Monoclinic Cu5Al from first principles

The starting structure is that of Cu (Fm-3m), with 1/6 of the Cu replaced by Al in one ordered arrangement.

The geometry is from PBE (Quantum ESPRESSO, 45 Ry cutoff) under symmetry constraints. Values from the machine-learned potential MACE-MPA-0 follow a separate relaxation.

Computing times, on virtual CPUs of a shared server
Method | k-points | One run
PBE (Quantum ESPRESSO) | 8×13×6 | 1.9 min on 8 CPUs
MACE-MPA-0 | n/a | under 1 s on 1 CPU
One run is the wall time to compute the 6-atom cell from scratch, at fixed geometry with those k-points, plus any analysis of its bands, orbitals and charges, which differs between methods.

The density of states is a broadened average over interpolated bands, and can be 20% or more from the value at the Fermi level itself.

Property | PBE | MACE-MPA-0
Formation energy (eV/atom) | −0.089 | −0.091
Volume per atom (Å³) | 12.36 | 12.38
Bulk modulus (GPa) | n/a | 128
Density of states at E_F (states/eV per atom) | 0.32 | n/a

It has no band gap in PBE, and the states at the Fermi level are mainly Cu p and Cu d.

At 0 K, MACE-MPA-0 finds no imaginary vibration in a supercell of 48 atoms.

The crystal is monoclinic, P2/m (No. 10), with a = 4.406 Å, b = 2.669 Å, c = 6.310 Å, β = 92.1°. Its sites are Al 1g (1/2, 0, 1/2); Cu 2m (0.834, 0, 0.165), 2n (0.333, 1/2, 0.165), 1f (0, 1/2, 1/2).